Tetragonal ZrHfCN from first principles

ZrHfCN was built from ZrTiN2 (P4/mmm; itself made from TiN by substitution) by replacing Ti by Hf, then replacing 50% of the N by C in an ordered pattern.

How was it computed?
We optimised the atoms and lattice with plane-wave PBEsol in VASP, keeping the symmetry. For comparison we relaxed it with the machine-learned potential PET-OMAD-S.

Computing times, on virtual CPUs of a shared server
Method | k-points | One run
PBEsol (VASP) | 9×9×9 | 2.6 min on 1 CPU
TPSS (VASP) | 9×9×9 | 2.1 min on 6 CPUs
PET-OMAD-S | n/a | under 1 s on 1 CPU
One run is the wall time to compute the 8-atom cell from scratch, at fixed geometry with those k-points, plus any analysis of its bands, orbitals and charges, which differs between methods.

The density of states is a broadened average over interpolated bands, and can be 20% or more from the value at the Fermi level itself. The formation energy's elemental references include diamond-cubic C.

What does the calculation predict?
Formation energy (eV/atom): PBEsol gives −1.536, PET-OMAD-S gives −1.539
Volume per atom (Å³): PBEsol gives 12.03, PET-OMAD-S gives 12.02
Bulk modulus (GPa): PET-OMAD-S gives 236
Density of states within 0.4 eV of E_F (states/eV per atom): PBEsol gives 0.23

It has no band gap in PBEsol, and the states at the Fermi level are mainly Zr d and Hf d.

What is known of its stability?
At 0 K, PET-OMAD-S finds no imaginary vibration in a supercell of 64 atoms. Its PBEsol energy of mixing from ZrHfN2 and ZrHfC2 in the P4/mmm structure is −60 meV/atom.

Where are the atoms?
data_ZrHfCN
_symmetry_space_group_name_H-M 'I-4m2'
_symmetry_Int_Tables_number 119
_cell_length_a 4.576
_cell_length_b 4.576
_cell_length_c 9.19
_cell_angle_alpha 90
_cell_angle_beta 90
_cell_angle_gamma 90
loop_
_atom_site_label
_atom_site_fract_x
_atom_site_fract_y
_atom_site_fract_z
N1 0 0 0
C1 0 0 0.5
N2 0 0.5 0.25
C2 0.5 0 0.25
Hf1 0 0 0.2517
Zr1 0.5 0 0.0019